Computed properties of PdAuPtSn2 (P3m1)

This crystal was built from PdAuNiSn2 (P3m1; itself made from Pd2AuSn2 by substitution) by replacing Ni by Pt.

Structure relaxed by r2SCAN in our DFT code. Relaxed separately: the hybrid HSE06 (our DFT code) and the machine-learned potential PET-OMat-S.

Computing times, on virtual CPUs of a shared AMD EPYC server
Method | k-points | One run
r2SCAN (our DFT code) | 9×9×7 | 81 s on 1 CPU
r2SCAN (VASP) | 9×9×7 | not given
r2SCAN+rVV10 (our DFT code) | 9×9×7 | 38 s on 1 CPU
MS1 (VASP) | 9×9×7 | not given
HSE06 (our DFT code) | 7×7×6 | 50 s on 4 CPUs
PET-OMat-S | n/a | 1 s on 1 CPU
One run is the wall time to compute the 5-atom cell from scratch, at fixed geometry with those k-points, plus any analysis of its bands, orbitals and charges, which differs between methods.

HSE06 tends to make a metal's bands too wide and its moments too large, so a GGA is often nearer to measurement. The density of states is a broadened average over interpolated bands, and can be 20% or more from the value at the Fermi level itself.

The crystal is trigonal (P3m1). Its primitive cell in JSON:
{"lattice_angstrom": [[2.2274, 0.0, 3.8579], [-4.4547, 0.0, 0.0], [0.0, -5.7051, 0.0]], "species": ["Pt", "Pd", "Sn", "Sn", "Au"], "fractional": [[0.6667, 0.3333, 0.5024], [0.0, 0.0, 0.7854], [0.0, 0.0, 0.2671], [0.3333, 0.6667, 0.6781], [0.6667, 0.3333, 0.0169]]}

Property | Method and value
Formation energy (eV/atom) | r2SCAN gives −0.348, HSE06 gives −0.472, PET-OMat-S gives −0.372
Volume per atom (Å³) | r2SCAN gives 19.61, HSE06 gives 19.46, PET-OMat-S gives 20.22
Bulk modulus (GPa) | PET-OMat-S gives 109
Density of states at E_F (states/eV per atom) | r2SCAN gives 0.32, HSE06 gives 0.30
Highest phonon at Γ (cm⁻¹) | r2SCAN gives 192, HSE06 gives 194, PET-OMat-S gives 180

It has no band gap in r2SCAN. It has none in HSE06 either. Local-orbital LDA in the program SIESTA disagrees on the bulk modulus, giving 142 GPa. BLYP in the program VASP disagrees on the volume per atom, giving 21.91 Å³.

At 0 K, r2SCAN finds no imaginary vibration at the zone centre, though HSE06 finds almost no stiffness against one strain.